Orthorhombic NbHf2VO8 from first principles

NbHf2VO8 was built from NbTi3O8 (C222; itself made from TiO2 by substitution) by replacing Ti by Hf, then replacing 33.3% of the Hf by V in an ordered pattern.

Method
PBEsol: plane-wave DFT (VASP), gave the structure
PBE+U: plane-wave DFT (GPAW; U = 3.25 eV on V 3d), at the PBEsol geometry
MACE-MPA-0: machine-learned potential, relaxed for itself

Computing times, on virtual CPUs of a shared server
Method | k-points | One run
PBEsol (VASP) | 6×6×6 | not given
PBE+U (GPAW) | 6×6×6 | 3.7 min on 8 CPUs
MACE-MPA-0 | n/a | under 1 s on 1 CPU
One run is the wall time to compute the 12-atom cell from scratch, at fixed geometry with those k-points, plus any analysis of its bands, orbitals and charges, which differs between methods.

The spins were started parallel, and another order may lie lower.

Structure
data_NbHf2VO8
_symmetry_space_group_name_H-M 'C222'
_symmetry_Int_Tables_number 21
_cell_length_a 5.539
_cell_length_b 10.104
_cell_length_c 5.537
_cell_angle_alpha 90
_cell_angle_beta 90
_cell_angle_gamma 90
loop_
_atom_site_label
_atom_site_fract_x
_atom_site_fract_y
_atom_site_fract_z
O1 0.2534 0.0392 0.2519
O2 0 0.198 0
O3 0 0.2998 0.5
V1 0 0 0
Hf1 0.25 0.25 0.2423
Nb1 0 0.5 0.5

Stability
At 0 K, MACE-MPA-0 finds no imaginary vibration at the zone centre.

Properties
Band gap (eV): PBEsol gives 0.00, PBE+U gives 1.31
Formation energy (eV/atom): PBEsol gives −3.082
Spin moment per atom (μB): PBEsol gives 0.17, PBE+U gives 0.17
Volume per atom (Å³): PBEsol gives 12.91, MACE-MPA-0 gives 13.65
Bulk modulus (GPa): MACE-MPA-0 gives 147

It has no band gap in PBEsol, and the states at the Fermi level are mainly V d. Local-orbital PBE+U in the program GPAW disagrees on the band gap, giving 1.96 eV.